Relaxed structures: MnFe5

Biaxial strain was applied to MnFe5 in the (0001) plane. Positive strain is tensile. Indices refer to the conventional cell of the ordered crystal (P-3m1). On the cubic axes of the simpler crystal in which Mn and Fe aren't told apart, (0001) is of the type {111}. The atoms and the rest of the lattice relaxed, so that the only stress is the imposed one.

MnFe5 (P-3m1), spin-polarized, relaxed in PBEsol (VASP):
{"group": "P-3m1", "cell": {"a": 3.933, "c": 4.817}, "sites": [["Fe", "1a", 0, 0, 0], ["Fe", "2d", "1/3", "2/3", 0.334], ["Fe", "2d", "1/3", "2/3", 0.8322], ["Mn", "1b", 0, 0, 0.5]]}

MnFe5 (P-3m1), -1.5% biaxial strain in the (0001) plane, spin-polarized, relaxed in PBEsol (VASP):
{"group": "P-3m1", "cell": {"a": 3.874, "c": 4.868}, "sites": [["Fe", "1a", 0, 0, 0], ["Fe", "2d", "1/3", "2/3", 0.3343], ["Fe", "2d", "1/3", "2/3", 0.8324], ["Mn", "1b", 0, 0, 0.5]]}

MnFe5 (P-3m1), -0.75% biaxial strain in the (0001) plane, spin-polarized, relaxed in PBEsol (VASP):
{"group": "P-3m1", "cell": {"a": 3.904, "c": 4.841}, "sites": [["Fe", "1a", 0, 0, 0], ["Fe", "2d", "1/3", "2/3", 0.3341], ["Fe", "2d", "1/3", "2/3", 0.8323], ["Mn", "1b", 0, 0, 0.5]]}

MnFe5 (P-3m1), +0.75% biaxial strain in the (0001) plane, spin-polarized, relaxed in PBEsol (VASP):
{"group": "P-3m1", "cell": {"a": 3.963, "c": 4.795}, "sites": [["Fe", "1a", 0, 0, 0], ["Fe", "2d", "1/3", "2/3", 0.3339], ["Fe", "2d", "1/3", "2/3", 0.8321], ["Mn", "1b", 0, 0, 0.5]]}

MnFe5 (P-3m1), +1.5% biaxial strain in the (0001) plane, spin-polarized, relaxed in PBEsol (VASP):
{"group": "P-3m1", "cell": {"a": 3.992, "c": 4.775}, "sites": [["Fe", "1a", 0, 0, 0], ["Fe", "2d", "1/3", "2/3", 0.3338], ["Fe", "2d", "1/3", "2/3", 0.832], ["Mn", "1b", 0, 0, 0.5]]}

MnFe5 (P-3m1), +1.5% biaxial strain in the (0001) plane, other dimensions held, spin-polarized, relaxed in PBEsol (VASP):
{"group": "P-3m1", "cell": {"a": 3.992, "c": 4.817}, "sites": [["Fe", "1a", 0, 0, 0], ["Fe", "2d", "1/3", "2/3", 0.334], ["Fe", "2d", "1/3", "2/3", 0.832], ["Mn", "1b", 0, 0, 0.5]]}
